GdYMnSe4 (P21)

The starting structure is that of MgY2S4 (Cmc21), with the Y on one of its sites replaced by Gd, Mg replaced by Mn, and S replaced by Se.

Method
VASP relaxed the atoms and the lattice in PBE+U, with PBE PAW potentials (Mn_pv, Se, Y_sv, Gd), a 520 eV cutoff, Gaussian smearing of 0.05 eV, U = 6 eV on Gd f and 4×3×2 k-points along the computed cell's own vectors. The spins are collinear and spin–orbit coupling is left out, so no moment has an orbital part. An atom's moment is the part within a sphere round it, so the atoms' moments needn't add up to the cell's. In a test, such moments on V to Ni lay typically 0.2 to 0.4 μB from measured ordered moments. In a test, a search of spin orders like the one below ended with antiparallel spins for three in four known antiferromagnets, and with parallel ones for seven in eight ferromagnets.

Computing times, on virtual CPUs of a shared Intel Xeon server
Method | k-points | Work | Runs | Total CPU time
PBE+U (VASP) | 4×3×2 | 1 cell of 28 atoms, relaxed | 7 | 27 h
A total includes any relaxation, mostly from another method's geometry, and further runs for band edges, spin states, other properties or references, whose cells and meshes can differ.

The relaxed crystal lies within 0.1 Å of the higher symmetry Cmc21. In a test of crystals so near a higher symmetry, about one in twenty had stopped over 1 meV per atom short of its minimum. The PBE+U formation energy is against the pure elements, each relaxed by the same method. It includes the fitted corrections of Wang et al. (2021) that the Materials Project uses: −0.472 eV for each Se. In a test on known compounds, such values lay typically 0.05 eV per atom from measured enthalpies, and over 0.18 in one case of ten. It doesn't show whether the crystal is stable against other compounds.

Structure
The crystal is monoclinic (P21). Its 28-atom cell in fractional coordinates:
a, b, c = 6.783, 7.976, 13.476 Å; α, β, γ = 90°, 90°, 72.94°
Mn 0.2543 0.4359 0.0525
Mn 0.7457 0.0641 0.5525
Mn 0.2543 0.9359 0.0525
Mn 0.7457 0.5641 0.5525
Se 0.5833 0.1041 0.3664
Se 0.4167 0.3959 0.8664
Se 0.9761 0.2561 0.0057
Se 0.0239 0.2439 0.5057
Se 0.5142 0.1214 0.1037
Se 0.4858 0.3786 0.6037
Se 0.0832 0.4799 0.2303
Se 0.9168 0.0201 0.7303
Se 0.5833 0.6041 0.3664
Se 0.4167 0.8959 0.8664
Se 0.9761 0.7561 0.0057
Se 0.0239 0.7439 0.5057
Se 0.5142 0.6214 0.1037
Se 0.4858 0.8786 0.6037
Se 0.0832 0.9799 0.2303
Se 0.9168 0.5201 0.7303
Y 0.276 0.4309 0.4188
Y 0.724 0.0691 0.9188
Y 0.276 0.9309 0.4188
Y 0.724 0.5691 0.9188
Gd 0.7617 0.3099 0.2147
Gd 0.2383 0.1901 0.7147
Gd 0.7617 0.8099 0.2147
Gd 0.2383 0.6901 0.7147

Spin moments in μB, in the same order of atoms:
PBE+U: 4.26 4.26 −4.26 −4.26 0.01 0.01 0.00 0.00 0.00 0.00 0.02 0.02 −0.01 −0.01 0.00 0.00 0.00 0.00 −0.02 −0.02 0.04 0.04 −0.04 −0.04 −6.89 −6.89 6.89 6.89

Results
Net spin moment of the 28-atom cell: PBE+U gives 0.00 μB
Formation energy: PBE+U gives −1.706 eV/atom
Volume: PBE+U gives 24.89 Å³ per atom

In PBE+U the state given has antiparallel spins that cancel, and a gap at the computed k-points. Its spins started with sizes of 5 μB on Mn and 7 μB on Gd. The cell was doubled to hold this order. The crystal was first relaxed from a start with parallel spins, and two other patterns of signs were then tried at that geometry. The lower lay 8 meV per atom of Gd or Mn below the first state, so it was relaxed in its turn and is the one given. The first had parallel spins, with a net moment of 48.00 μB for this cell. So small a difference leaves the true order open. The relaxation kept the symmetry of the atoms and their starting spins. Any distortions of under 0.02 Å were then averaged out. The crystal started in the space group Cmc21 and ended in P21. That change may belong to this one state at 0 K, and need not be seen in a sample.